Relaxed structures: Sn2PtS3Se3

One point defect at a time was put into Sn2PtS3Se3: Se-on-S antisite (site 2 of 3); Se vacancy (site 1 of 3); Pt vacancy. The perfect cell has 36 atoms. Its lattice was held, and the atoms relaxed.

Sn2PtS3Se3 (Cm), relaxed in r2SCAN+rVV10:
{"group": "Cm", "cell": {"a": 19.116, "b": 3.703, "c": 5.902, "beta": 90.05}, "sites": [["Pt", "2a", 0.0001, 0, 0.0041], ["S", "2a", 0.0506, 0.5, 0.2111], ["S", "2a", 0.2188, 0, 0.2432], ["S", "2a", 0.4503, 0, 0.7979], ["Se", "2a", 0.1015, 0, 0.7327], ["Se", "2a", 0.2816, 0.5, 0.7332], ["Se", "2a", 0.3976, 0.5, 0.2733], ["Sn", "2a", 0.1655, 0.5, 0.9868], ["Sn", "2a", 0.3342, 0, 0.0176]]}

A neutral Se-on-S antisite (site 2 of 3) in Sn2PtS3Se3 (Cm), 36-atom cell, relaxed in r2SCAN+rVV10:
36
Lattice="0.0017 -7.4055 5.9019 -0.0017 -7.4055 -5.9019 9.5578 1.8514 0.0051" pbc="T T T"
Pt 9.548 -5.557 -5.883
Se 1.938 -7.408 -4.289
Se 5.389 -5.554 -4.323
Se 4.169 -11.11 -1.57
Se 7.619 -9.247 -1.589
Se 4.168 -7.414 -1.569
Se 7.627 -5.554 -1.574
Se 4.168 -3.695 -1.568
Se 7.625 -1.861 -1.585
S 0.944 -12.958 -1.203
S 0.956 -9.251 -1.194
S 0.956 -5.56 -1.195
S 0.953 -1.853 -1.198
Sn 6.403 -11.091 -0.094
Sn 6.394 -7.401 -0.079
Sn 6.395 -3.706 -0.077
Sn 6.404 -0.018 -0.091
Pt 9.554 -9.25 0.02
Pt 0.001 -7.405 0.026
Pt 0.004 -3.707 0.018
Sn 3.147 -12.96 0.103
Sn 3.17 -9.259 0.116
Sn 3.171 -5.555 0.108
Sn 3.169 -1.848 0.113
S 8.594 -11.101 1.236
S 8.591 -7.404 1.246
S 8.593 -3.703 1.248
S 8.598 -0.009 1.238
S 5.383 -9.241 1.434
S 5.378 -5.554 1.435
S 5.381 -1.867 1.435
Se 1.942 -11.105 1.614
Se 1.96 -7.403 1.62
Se 1.957 -3.705 1.615
Se 4.173 -7.405 4.332
Se 7.615 -5.556 4.315

A neutral Se-on-S antisite (site 2 of 3) in Sn2PtS3Se3 (Cm), 36-atom cell, relaxed in rVV10 (doubtful: it relaxed to a cell whose proportions differ from the given one's by over 8%):
36
Lattice="-0.0145 -7.5784 5.7282 0.0145 -7.5784 -5.7282 9.819 1.8946 -0.0213" pbc="T T T"
Pt 9.824 -5.687 -5.74
Se 1.994 -7.582 -4.086
Se 5.564 -5.683 -4.14
Se 4.276 -11.369 -1.603
Se 7.833 -9.46 -1.646
Se 4.275 -7.592 -1.601
Se 7.843 -5.684 -1.629
Se 4.276 -3.778 -1.601
Se 7.839 -1.907 -1.643
S 0.958 -13.26 -1.219
S 0.97 -9.467 -1.207
S 0.97 -5.691 -1.21
S 0.967 -1.897 -1.215
Sn 6.589 -11.348 -0.123
Sn 6.576 -7.574 -0.098
Sn 6.578 -3.791 -0.097
Sn 6.59 -0.021 -0.121
Pt 9.814 -9.465 -0.007
Pt 0.001 -7.578 0.029
Pt 0.003 -3.795 0.016
Sn 3.223 -13.263 0.102
Sn 3.251 -9.477 0.12
Sn 3.252 -5.685 0.105
Sn 3.249 -1.89 0.114
S 8.84 -11.36 1.224
S 8.837 -7.576 1.238
S 8.84 -3.789 1.24
S 8.844 -0.009 1.225
S 5.541 -9.457 1.439
S 5.533 -5.682 1.438
S 5.537 -1.911 1.438
Se 1.982 -11.364 1.647
Se 2 -3.792 1.644
Se 2.006 -7.574 1.653
Se 4.266 -7.578 4.124
Se 7.815 -5.686 4.079

A neutral Se vacancy (site 1 of 3) in Sn2PtS3Se3 (Cm), 36-atom cell, relaxed in r2SCAN+rVV10:
35
Lattice="0.0017 -7.4055 5.9019 -0.0017 -7.4055 -5.9019 9.5578 1.8514 0.0051" pbc="T T T"
S 5.388 -5.517 -4.458
Se 1.971 -7.401 -4.319
Se 4.151 -11.083 -1.573
Se 7.612 -9.161 -1.593
Se 7.611 -1.941 -1.573
Se 4.243 -7.384 -1.543
Se 4.223 -3.751 -1.523
S 0.956 -12.949 -1.221
S 0.897 -9.198 -1.219
S 0.899 -5.603 -1.217
S 0.95 -1.866 -1.232
Sn 6.392 -11.125 -0.126
Sn 6.396 0.025 -0.052
Pt 9.538 -9.233 -0.004
Pt 9.462 -5.551 -0.038
Pt 9.544 -1.876 0.003
Sn 3.179 -12.942 0.091
Sn 3.088 -9.212 0.136
Sn 6.329 -7.547 0.104
Sn 3.095 -5.608 0.133
Sn 6.348 -3.575 0.097
Sn 3.155 -1.855 0.076
S 8.581 -11.115 1.198
S 8.574 -7.359 1.178
S 8.586 -3.741 1.192
S 8.594 0.008 1.221
S 5.464 -5.543 1.402
S 5.371 -9.37 1.477
S 5.329 -1.815 1.523
Se 1.929 -11.108 1.601
Se 1.943 -3.697 1.597
Se 2.272 -7.402 1.815
Se 4.256 -7.408 4.334
Se 7.646 -5.562 4.286
Pt 0.009 -7.401 5.888

A neutral Se vacancy (site 1 of 3) in Sn2PtS3Se3 (Cm), 36-atom cell, relaxed in rVV10 (doubtful: it relaxed to a cell whose proportions differ from the given one's by over 8%):
35
Lattice="-0.0145 -7.5784 5.7282 0.0145 -7.5784 -5.7282 9.819 1.8946 -0.0213" pbc="T T T"
S 5.567 -5.637 -4.286
Se 2.045 -7.583 -4.138
Se 7.851 -2.021 -1.664
Se 4.262 -11.341 -1.614
Se 7.834 -9.362 -1.645
Se 4.331 -7.557 -1.556
Se 4.319 -3.85 -1.579
S 0.952 -1.916 -1.266
S 0.969 -13.236 -1.241
S 0.919 -9.4 -1.191
S 0.922 -5.759 -1.199
Sn 6.581 -11.398 -0.155
Sn 6.571 0.028 -0.132
Pt 9.798 -9.444 -0.016
Pt 9.763 -5.684 -0.001
Sn 3.23 -1.904 0.04
Pt 9.801 -1.93 -0.029
Sn 3.269 -13.245 0.08
Sn 6.516 -7.714 0.084
Sn 6.527 -3.65 0.058
Sn 3.194 -9.448 0.158
Sn 3.193 -5.716 0.154
S 8.832 -11.382 1.187
S 8.815 -7.539 1.205
S 8.819 -3.819 1.199
S 8.827 0.011 1.184
S 5.634 -5.665 1.418
S 5.543 -9.576 1.49
S 5.477 -1.873 1.507
Se 1.976 -11.384 1.645
Se 1.977 -3.763 1.629
Se 2.221 -7.575 1.858
Se 4.317 -7.57 4.046
Se 7.868 -5.667 4.026
Pt -0.006 -7.57 5.697

A neutral Pt vacancy in Sn2PtS3Se3 (Cm), 36-atom cell, relaxed in r2SCAN+rVV10:
35
Lattice="0.0017 -7.4055 5.9019 -0.0017 -7.4055 -5.9019 9.5578 1.8514 0.0051" pbc="T T T"
Se 1.828 -7.365 -4.393
S 5.379 -5.586 -4.402
Se 4.176 -7.415 -1.613
Se 7.615 -5.57 -1.604
Se 4.165 -3.708 -1.622
Se 7.574 -1.828 -1.608
Se 4.334 -11.13 -1.507
Se 7.641 -9.333 -1.538
S 0.925 -2.118 -1.392
S 1.038 -12.669 -1.296
S 0.974 -9.24 -1.206
S 0.943 -5.588 -1.235
Sn 6.38 -7.418 -0.088
Sn 6.341 -3.703 -0.1
Pt 9.548 -5.555 0.004
Pt 9.516 -1.862 -0.014
Sn 3.034 -1.784 0
Sn 6.393 -0.001 0.005
Sn 3.133 -12.967 0.085
Sn 6.51 -11.165 0.1
Pt 0.016 -11.096 0.061
Sn 3.21 -9.26 0.079
Sn 3.163 -5.542 0.06
S 8.545 -3.741 1.222
S 8.569 -7.353 1.251
S 5.355 -5.557 1.41
S 5.249 -1.879 1.377
S 8.491 -0.293 1.359
S 8.581 -10.793 1.484
S 5.359 -9.219 1.462
Se 1.994 -11.09 1.632
Se 1.958 -7.392 1.586
Se 1.934 -3.672 1.563
Se 4.187 -7.36 4.307
Se 7.987 -5.614 4.64

A neutral Pt vacancy in Sn2PtS3Se3 (Cm), 36-atom cell, relaxed in rVV10 (doubtful: it relaxed to a cell whose proportions differ from the given one's by over 8%):
35
Lattice="-0.0145 -7.5784 5.7282 0.0145 -7.5784 -5.7282 9.819 1.8946 -0.0213" pbc="T T T"
Se 1.835 -7.581 -4.178
S 5.549 -5.691 -4.244
Se 7.845 -9.511 -1.663
Se 4.261 -7.581 -1.671
Se 7.84 -5.673 -1.675
Se 7.843 -1.855 -1.652
Se 4.365 -11.397 -1.578
Se 4.29 -3.792 -1.633
S 0.997 -12.98 -1.345
S 0.997 -2.164 -1.327
S 0.985 -9.44 -1.234
S 0.981 -5.714 -1.228
Sn 6.551 -7.576 -0.154
Sn 6.542 -3.783 -0.124
Sn 6.657 -11.426 0.002
Pt 9.806 -9.425 0.002
Pt 9.811 -5.683 -0.022
Pt 9.806 -1.935 0.012
Sn 6.637 0.04 0.011
Sn 3.145 -13.306 0.059
Sn 3.284 -9.482 0.068
Sn 3.266 -5.686 0.083
Sn 3.158 -1.844 0.06
S 8.791 -7.52 1.222
S 8.796 -3.847 1.231
S 8.776 -11.05 1.415
S 5.507 -9.436 1.427
S 5.531 -5.692 1.416
S 5.471 -1.919 1.412
S 8.768 -0.313 1.419
Se 1.995 -11.357 1.65
Se 2.005 -7.585 1.624
Se 2.002 -3.795 1.657
Se 4.275 -7.558 4.127
Se 8.196 -5.69 4.401
